Relaxed structures: Hg4STe3

In Hg4STe3, a fraction x of the S atoms was replaced by Se. Every composition used one cell of 16 atoms with 2 of these sites, and the atoms and the lattice relaxed.

Hg4STe3 (Fmm2), relaxed in PBEsol (VASP):
{"group": "Fmm2", "cell": {"a": 9.009, "b": 9.011, "c": 12.662}, "sites": [["Hg", "8c", 0, 0.233, 0.6184], ["Hg", "8d", 0.233, 0, 0.3817], ["S", "4a", 0, 0, 0.4999], ["Te", "4a", 0, 0, 0], ["Te", "8b", 0.25, 0.25, 0.25]]}

Hg4STe3 (Fmm2), relaxed in r2SCAN+D3(BJ) (VASP):
{"group": "Fmm2", "cell": {"a": 9.035, "b": 9.037, "c": 12.708}, "sites": [["Hg", "8c", 0, 0.2329, 0.6184], ["Hg", "8d", 0.2332, 0, 0.3817], ["S", "4a", 0, 0, 0.4999], ["Te", "4a", 0, 0, 0], ["Te", "8b", 0.25, 0.25, 0.25]]}

Hg4STe3 (Fmm2), relaxed in PBE+D3(BJ) (SIESTA):
{"group": "Fmm2", "cell": {"a": 8.961, "b": 8.962, "c": 12.592}, "sites": [["Hg", "8c", 0, 0.2326, 0.618], ["Hg", "8d", 0.2324, 0, 0.3821], ["S", "4a", 0, 0, 0.5], ["Te", "4a", 0, 0, 0.9999], ["Te", "8b", 0.25, 0.25, 0.25]]}

Hg8SeSTe6 (Amm2), relaxed in r2SCAN+D3(BJ) (VASP):
{"group": "Amm2", "cell": {"a": 9.079, "b": 9.082, "c": 12.778}, "sites": [["Hg", "4c", 0.2411, 0, 0.6206], ["Hg", "4c", 0.2667, 0, 0.1192], ["Hg", "4d", 0, 0.2411, 0.3775], ["Hg", "4e", 0.5, 0.2317, 0.883], ["S", "2b", 0.5, 0, 0.001], ["Se", "2a", 0, 0, 0.4993], ["Te", "2a", 0, 0, 0.0012], ["Te", "2b", 0.5, 0, 0.4981], ["Te", "8f", 0.2525, 0.25, 0.25]]}

Hg8SeSTe6 (Amm2), relaxed in PBE+D3(BJ) (SIESTA):
{"group": "Amm2", "cell": {"a": 9.013, "b": 9.013, "c": 12.663}, "sites": [["Hg", "4c", 0.2414, 0, 0.6208], ["Hg", "4c", 0.2681, 0, 0.1185], ["Hg", "4d", 0, 0.2414, 0.378], ["Hg", "4e", 0.5, 0.232, 0.8829], ["S", "2b", 0.5, 0, 0.0003], ["Se", "2a", 0, 0, 0.4994], ["Te", "2a", 0, 0, 0.0022], ["Te", "2b", 0.5, 0, 0.4979], ["Te", "8f", 0.2524, 0.2495, 0.2499]]}

Hg4SeTe3 (Fmm2), relaxed in PBEsol (VASP):
{"group": "Fmm2", "cell": {"a": 9.096, "b": 9.098, "c": 12.816}, "sites": [["Hg", "8c", 0, 0.2406, 0.6213], ["Hg", "8d", 0.2406, 0, 0.3788], ["Se", "4a", 0, 0, 0.4999], ["Te", "4a", 0, 0, 0], ["Te", "8b", 0.25, 0.25, 0.25]]}

Hg4SeTe3 (Fmm2), relaxed in r2SCAN+D3(BJ) (VASP):
{"group": "Fmm2", "cell": {"a": 9.122, "b": 9.123, "c": 12.854}, "sites": [["Hg", "8c", 0, 0.2405, 0.6213], ["Hg", "8d", 0.2405, 0, 0.3788], ["Se", "4a", 0, 0, 0.4999], ["Te", "4a", 0, 0, 0], ["Te", "8b", 0.25, 0.25, 0.25]]}

Hg4SeTe3 (Fmm2), relaxed in PBE+D3(BJ) (SIESTA):
{"group": "Fmm2", "cell": {"a": 9.055, "b": 9.058, "c": 12.763}, "sites": [["Hg", "8c", 0, 0.2403, 0.6211], ["Hg", "8d", 0.2408, 0, 0.3789], ["Se", "4a", 0, 0, 0.4999], ["Te", "4a", 0, 0, 0.0001], ["Te", "8b", 0.25, 0.25, 0.25]]}
